Y2AgSe (Cmcm)

The starting structure is a calculated one from the Alexandria database (agm005754879).

We optimised the atoms and lattice with plane-wave r2SCAN in our DFT code, keeping the symmetry. We then ran the hybrid HSE06 (our DFT code) on the result. For comparison we relaxed it with PBEsol (our DFT code) and the machine-learned potential PET-OMat-S.

Computing times, on virtual CPUs of a shared AMD EPYC server
Method | k-points | One run
r2SCAN (our DFT code) | 9×9×9 | 2.1 min on 2 CPUs
r2SCAN (VASP) | 9×9×9 | not given
PBEsol (our DFT code) | 9×9×9 | 92 s on 1 CPU
MS-PBEl (VASP) | 9×9×9 | not given
r2SCAN (our DFT code, second run) | 9×9×9 | 74 s on 1 CPU
HSE06 (our DFT code) | 9×9×9 | 2.2 min on 16 CPUs
HISS (our DFT code) | 9×9×9 | 68 s on 16 CPUs
PET-OMat-S | n/a | under 1 s on 1 CPU
One run is the wall time to compute the 8-atom cell from scratch, at fixed geometry with those k-points, plus any analysis of its bands, orbitals and charges, which differs between methods.

HSE06 tends to make a metal's bands too wide and its moments too large, so a GGA is often nearer to measurement. The density of states is a broadened average over interpolated bands, and can be 20% or more from the value at the Fermi level itself.

Property | r2SCAN | HSE06 | PBEsol | PET-OMat-S
Formation energy (eV/atom) | −1.199 | n/a | −1.104 | −1.063
Volume per atom (Å³) | 24.50 | n/a | 23.61 | 24.71
Bulk modulus (GPa) | n/a | n/a | 79 | 70
Density of states at E_F (states/eV per atom) | 0.52 | 0.44 | 0.54 | n/a
Shear modulus (GPa) | n/a | n/a | 32 | 30
Debye temperature from elasticity (K) | n/a | n/a | 258 | 253
Highest phonon at Γ (cm⁻¹) | n/a | n/a | 208 | 195

It has no band gap in r2SCAN. It has none in HSE06 or HISS either.

At 0 K, PBEsol finds no imaginary vibration at the zone centre.

The crystal is orthorhombic (Cmcm). Its primitive cell in fractional coordinates:
a, b, c = 4.025, 4.192, 11.792 Å; α, β, γ = 90°, 80.17°, 90°
Se 0.1936 0.75 0.6128
Se 0.8064 0.25 0.3872
Y 0.07 0.75 0.86
Y 0.93 0.25 0.14
Y 0.3172 0.75 0.3656
Y 0.6828 0.25 0.6344
Ag 0.4578 0.75 0.0845
Ag 0.5422 0.25 0.9155